Orthorhombic In2BN2P from first principles

In2BN2P was derived from Ga2BN2P (Imm2; itself made from GaN by substitution) by replacing Ga by In.

How was it computed?
We optimised the atoms and lattice with plane-wave r2SCAN in VASP, keeping the symmetry. We then ran the hybrid HSE06 (VASP) on the result. For comparison we relaxed it with PBEsol (Quantum ESPRESSO) and the machine-learned potential PET-OMat-S.

Computing times, on virtual CPUs of a shared Intel Xeon server
Method | k-points | One run
r2SCAN (VASP) | 8×8×8 | not given
PBEsol (Quantum ESPRESSO) | 8×8×8 | 7.5 min on 2 CPUs
SCAN (VASP) | 8×8×8 | not given
HSE06 (VASP) | 4×4×4 | not given
HSE12s (VASP) | 4×4×4 | not given
PET-OMat-S | n/a | under 1 s on 1 CPU
One run is the wall time to compute the 6-atom cell from scratch, at fixed geometry with those k-points, plus any analysis of its bands, orbitals and charges, which differs between methods.

The formation energy's elemental references include orthorhombic P.

Where are the atoms?
The crystal is orthorhombic (Imm2). Its primitive cell in fractional coordinates:
a, b, c = 3.43, 5.139, 5.753 Å; α, β, γ = 63.48°, 107.34°, 90°
B 0 0.9366 0
N 0.8609 0.9279 0.7219
N 0.1391 0.6498 0.2781
P 0.5 0.1697 0
In 0.3253 0.7077 0.6506
In 0.6747 0.3583 0.3494

In has 3 N at 2.19 to 2.20 and 1 P at 2.52 Å; B has 2 N at 1.55 and 2 P at 2.09 Å.

What does the calculation predict?
Property | r2SCAN | HSE06 | PBEsol | PET-OMat-S
Band gap (eV) | 0.24 | 0.80 | 0.00 | n/a
Formation energy (eV/atom) | −0.229 | n/a | −0.174 | −0.126
Volume per atom (Å³) | 14.26 | n/a | 14.11 | 14.53
Bulk modulus (GPa) | n/a | n/a | 137 | 121
Shear modulus (GPa) | n/a | n/a | 65 | 62
Debye temperature from elasticity (K) | n/a | n/a | 456 | 449
Highest TO phonon at Γ (cm⁻¹) | n/a | n/a | 888 | 873

The r2SCAN gap is so narrow that the bands may be crossed or inverted.

What is known of its stability?
At 0 K, r2SCAN finds no imaginary vibration at the zone centre.